Relaxed structures: HfWN2

In HfWN2, one Hf atom in 9 was replaced by V or Pb. All runs used one cell of 36 atoms, in which the atoms and the lattice relaxed.

V substituting for Hf in HfWN2 (P-6m2), 1 in 9, relaxed in PBE (VASP):
{"group": "R3m", "cell": {"a": 8.813, "c": 17.543}, "sites": [["Hf", "3a", 0, 0, 0.1107], ["Hf", "3a", 0, 0, 0.4448], ["Hf", "18c", 0.0007, 0.3301, 0.7778], ["N", "9b", 0.1099, 0.5549, 0.867], ["N", "9b", 0.1103, 0.2206, 0.8665], ["N", "9b", 0.1105, 0.2209, 0.6892], ["N", "9b", 0.1106, 0.2211, 0.5352], ["N", "9b", 0.111, 0.5555, 0.0209], ["N", "9b", 0.1111, 0.2221, 0.0212], ["V", "3a", 0, 0, 0.7776], ["W", "3a", 0, 0, 0.2775], ["W", "3a", 0, 0, 0.613], ["W", "3a", 0, 0, 0.9429], ["W", "18c", 0.0005, 0.3337, 0.6111]]}

Pb substituting for Hf in HfWN2 (P-6m2), 1 in 9, relaxed in PBE (VASP):
{"group": "R3m", "cell": {"a": 8.855, "c": 17.973}, "sites": [["Hf", "3a", 0, 0, 0.1117], ["Hf", "3a", 0, 0, 0.444], ["Hf", "18c", 0.0012, 0.3366, 0.4444], ["N", "9b", 0.0979, 0.5489, 0.5426], ["N", "9b", 0.0987, 0.5493, 0.3459], ["N", "9b", 0.109, 0.5545, 0.2005], ["N", "9b", 0.1091, 0.5546, 0.6886], ["N", "9b", 0.1098, 0.5549, 0.0205], ["N", "9b", 0.1108, 0.5554, 0.8684], ["Pb", "3a", 0, 0, 0.7777], ["W", "3a", 0, 0, 0.2776], ["W", "3a", 0, 0, 0.6085], ["W", "3a", 0, 0, 0.9471], ["W", "18c", 0.002, 0.3347, 0.9445]]}
